Relaxed structures: Pt4GeSi3

In Pt4GeSi3, a fraction x of the Pt atoms was replaced by Pd. Every composition used one cell of 8 atoms with 4 of these sites, and the atoms and the lattice relaxed.

Pd2Pt2GeSi3 (Pm), relaxed in PBEsol (Quantum ESPRESSO):
{"group": "Pm", "cell": {"a": 5.6, "b": 3.553, "c": 6.038, "beta": 90.3}, "sites": [["Ge", "1b", 0.3223, 0.5, 0.9183], ["Pd", "1a", 0.9984, 0, 0.807], ["Pd", "1b", 0.4978, 0.5, 0.3096], ["Pt", "1a", 0.5094, 0, 0.6813], ["Pt", "1b", 0.9932, 0.5, 0.2004], ["Si", "1a", 0.1782, 0, 0.4217], ["Si", "1a", 0.6847, 0, 0.0814], ["Si", "1b", 0.8161, 0.5, 0.5803]]}

Pd3PtGeSi3 (Pm), relaxed in PBEsol (Quantum ESPRESSO):
{"group": "Pm", "cell": {"a": 5.589, "b": 3.52, "c": 6.078, "beta": 90.06}, "sites": [["Ge", "1b", 0.3196, 0.5, 0.0811], ["Pd", "1a", 0.5092, 0, 0.3141], ["Pd", "1a", 0.9956, 0, 0.1939], ["Pd", "1b", 0.9928, 0.5, 0.8053], ["Pt", "1b", 0.4995, 0.5, 0.687], ["Si", "1a", 0.1833, 0, 0.5775], ["Si", "1a", 0.6782, 0, 0.9179], ["Si", "1b", 0.8218, 0.5, 0.4231]]}
